Crystal record: HfTiCr2N4 (P2/m)

This crystal was derived from HfTiV2N4 (P2/m; itself made from TiN by substitution) by replacing V by Cr.

Method
VASP relaxed the cell in PBEsol, with PBE PAW potentials (N, Ti_sv, Cr_pv, Hf_pv), a 520 eV cutoff, Gaussian smearing of 0.1 eV. A copy was also relaxed with the machine-learned potential SevenNet-l3i5.

Computing times, on virtual CPUs of a shared server
Method | k-points | One run
PBEsol (VASP) | 7×12×7 | 3.6 min on 6 CPUs
SCAN (VASP) | 7×12×7 | 9.2 min on 8 CPUs
SevenNet-l3i5 | n/a | 1.9 s on 1 CPU
One run is the wall time to compute the 8-atom cell from scratch, at fixed geometry with those k-points, plus any analysis of its bands, orbitals and charges, which differs between methods.

The density of states is a broadened average over interpolated bands, and can be 20% or more from the value at the Fermi level itself. The spins were started parallel, and another order may lie lower.

Properties
Property | PBEsol | SevenNet-l3i5
Formation energy (eV/atom) | −1.267 | −1.020
Spin moment per atom (μB) | 0.51 | n/a
Volume per atom (Å³) | 9.40 | 9.53
Bulk modulus (GPa) | n/a | 175
Density of states at E_F (states/eV per atom) | 0.24 | n/a

It has no band gap in PBEsol, and the states at the Fermi level are mainly Cr d and Ti d.

Stability
At 0 K, SevenNet-l3i5 finds it unstable, with imaginary vibration at the zone centre (down to 78i cm⁻¹).

Structure
The crystal is monoclinic (P2/m). Its primitive cell in extended XYZ format, in Å:
8
Lattice="4.987 0 -0.0815 0 3.054 0 -1.786 0 4.9641" pbc="T T T"
N 3.357 0 1.17
N -0.156 0 3.713
N 0.739 1.527 1.167
N 2.461 1.527 3.716
Ti 2.494 1.527 -0.041
Cr 0 0 0
Cr -0.893 1.527 2.482
Hf 1.6 0 2.441